Relaxed structures: MgYAu4Zn2

The outermost plane of Au on both faces of a (11-20) film of MgYAu4Zn2 was replaced by Cu, Ag or Cd. The film has 32 atoms in its cell. They relaxed, at the in-plane lattice that an earlier step gave it.

A (11-20) film of MgYAu4Zn2, about 9 Å thick, relaxed in PBEsol:
32
Lattice="8.6127 -0.0106 0 -2.3214 7.4045 0 0 0 19.714" pbc="T T F"
Mg 4.306 -0.005 6.4
Au 6.879 0.759 6.498
Zn 1.838 1.905 6.54
Au 4.534 2.796 6.489
Au 1.757 4.598 6.489
Zn 4.453 5.489 6.54
Au -0.588 6.635 6.498
Y -1.161 3.702 6.574
Y 0 0 8.712
Zn 5.79 1.809 8.709
Au 0.572 2.886 8.742
Mg 3.146 3.697 8.651
Au 5.719 4.508 8.742
Zn 0.501 5.585 8.709
Au 3.036 0.909 8.815
Au 3.255 6.485 8.815
Au 4.416 2.783 10.899
Au 1.875 4.611 10.899
Au 6.88 0.805 10.972
Zn 1.662 1.882 11.005
Y -1.161 3.702 11.002
Zn 4.63 5.512 11.005
Au -0.589 6.589 10.972
Mg 4.306 -0.005 11.063
Y 0 0 13.14
Au 2.918 0.896 13.225
Zn 5.614 1.787 13.174
Au 0.573 2.933 13.216
Au 5.718 4.461 13.216
Zn 0.677 5.607 13.174
Au 3.373 6.498 13.225
Mg 3.146 3.697 13.314

A (11-20) film of MgYAu4Zn2, about 9 Å thick, with Cu for the outermost Au, relaxed in PBEsol:
32
Lattice="8.6127 -0.0106 0 -2.3214 7.4045 0 0 0 19.913" pbc="T T F"
Mg 4.306 -0.005 6.244
Zn 2.385 2.551 6.477
Zn 3.907 4.843 6.477
Y -1.161 3.702 6.595
Cu 4.801 2.56 6.873
Cu 1.491 4.834 6.873
Cu 6.687 0.975 7.04
Cu -0.396 6.419 7.04
Au 2.96 0.907 8.521
Au 0.657 2.801 8.531
Au 5.635 4.593 8.531
Au 3.332 6.487 8.521
Zn 5.655 1.814 9.078
Mg 3.146 3.697 9.093
Zn 0.636 5.58 9.078
Y 0 0 9.21
Y -1.161 3.702 10.703
Mg 4.306 -0.005 10.82
Zn 1.797 1.878 10.835
Zn 4.495 5.516 10.835
Au 6.795 0.89 11.382
Au 4.492 2.785 11.392
Au 1.799 4.609 11.392
Au -0.504 6.504 11.382
Cu 0.765 2.716 12.873
Cu 5.526 4.678 12.873
Cu 2.651 1.132 13.04
Cu 3.64 6.262 13.04
Y 0 0 13.318
Zn 5.067 1.141 13.436
Zn 1.224 6.253 13.436
Mg 3.146 3.697 13.669

A (11-20) film of MgYAu4Zn2, about 9 Å thick, with Ag for the outermost Au, relaxed in PBEsol:
32
Lattice="8.6127 -0.0106 0 -2.3214 7.4045 0 0 0 19.913" pbc="T T F"
Ag 7.325 0.679 6.445
Ag -1.034 6.715 6.445
Mg 4.306 -0.005 6.498
Zn 1.44 1.973 6.48
Zn 4.852 5.421 6.48
Ag 4.273 2.814 6.742
Y -1.161 3.702 6.735
Ag 2.018 4.58 6.742
Au 2.847 0.977 8.545
Au 3.444 6.417 8.545
Zn 5.838 1.739 8.693
Zn 0.454 5.655 8.693
Au 0.646 2.939 8.839
Au 5.645 4.455 8.839
Y 0 0 9.035
Mg 3.146 3.697 9.264
Mg 4.306 -0.005 10.649
Y -1.161 3.702 10.878
Au 6.806 0.752 11.074
Au -0.514 6.642 11.074
Zn 1.614 1.953 11.22
Zn 4.677 5.441 11.22
Au 4.605 2.715 11.368
Au 1.687 4.679 11.368
Y 0 0 13.178
Ag 3.179 0.878 13.171
Ag 3.112 6.516 13.171
Zn 6.012 1.719 13.433
Mg 3.146 3.697 13.415
Zn 0.279 5.675 13.433
Ag 0.127 3.013 13.468
Ag 6.165 4.381 13.468

A (11-20) film of MgYAu4Zn2, about 9 Å thick, with Cd for the outermost Au, relaxed in PBEsol:
32
Lattice="8.6127 -0.0106 0 -2.3214 7.4045 0 0 0 19.913" pbc="T T F"
Cd 7.162 0.726 6.12
Cd -0.87 6.668 6.12
Cd 4.395 2.804 6.175
Cd 1.897 4.59 6.175
Mg 4.306 -0.005 6.43
Zn 1.616 1.927 6.65
Zn 4.675 5.467 6.65
Y -1.161 3.702 6.924
Au 3.001 0.879 8.7
Au 3.29 6.515 8.7
Zn 5.61 1.815 8.777
Zn 0.681 5.579 8.777
Y 0 0 8.881
Au 0.653 2.872 8.95
Mg 3.146 3.697 8.894
Au 5.639 4.522 8.95
Mg 4.306 -0.005 11.019
Au 6.799 0.82 10.963
Y -1.161 3.702 11.032
Au -0.508 6.574 10.963
Zn 1.842 1.877 11.136
Zn 4.449 5.517 11.136
Au 4.451 2.813 11.213
Au 1.84 4.581 11.213
Y 0 0 12.989
Zn 5.836 1.764 13.263
Zn 0.456 5.63 13.263
Mg 3.146 3.697 13.483
Cd 3.057 0.888 13.738
Cd 3.234 6.506 13.738
Cd 0.29 2.966 13.793
Cd 6.001 4.428 13.793
